Cu2CdZn2O5 (R3m)

Cu2CdZn2O5 was derived from Mg2CdZn2O5 (R3m; itself made from ZnO by substitution) by replacing Mg by Cu.

How was it computed?
PBE: plane-wave DFT (VASP), gave the structure
MACE-MPA-0: machine-learned potential, relaxed for itself

Computing times, on virtual CPUs of a shared server
Method | k-points | One run
PBE (VASP) | 12×12×12 | 98 s on 12 CPUs
r2SCAN+rVV10 (VASP) | 12×12×12 | 14 min on 16 CPUs
MACE-MPA-0 | n/a | under 1 s on 1 CPU
One run is the wall time to compute the 10-atom cell from scratch, at fixed geometry with those k-points, plus any analysis of its bands, orbitals and charges, which differs between methods.

The density of states is a broadened average over interpolated bands, and can be 20% or more from the value at the Fermi level itself.

What does the calculation predict?
Formation energy (eV/atom): PBE gives −0.883, MACE-MPA-0 gives −1.013
Volume per atom (Å³): PBE gives 12.92, MACE-MPA-0 gives 12.97
Bulk modulus (GPa): MACE-MPA-0 gives 113
Density of states at E_F (states/eV per atom): PBE gives 0.61

It has no band gap in PBE, and the states at the Fermi level are mainly Cu d and O p.

What is known of its stability?
At 0 K, MACE-MPA-0 finds no imaginary vibration in a supercell of 40 atoms.

Where are the atoms?
The crystal is trigonal (R3m). Its primitive cell in JSON:
{"lattice_angstrom": [[-1.6463, 2.8514, 0.0], [-3.2925, 0.0, 0.0], [1.6463, -0.9505, 13.7634]], "species": ["O", "O", "O", "O", "O", "Cu", "Cu", "Zn", "Zn", "Cd"], "fractional": [[0.344, 0.344, 0.032], [0.7573, 0.7573, 0.2718], [0.153, 0.153, 0.459], [0.5498, 0.5498, 0.6495], [0.9462, 0.9462, 0.8385], [0.8049, 0.8049, 0.4148], [0.5996, 0.5996, 0.7987], [0.9949, 0.9949, 0.9846], [0.202, 0.202, 0.6059], [0.3983, 0.3983, 0.195]]}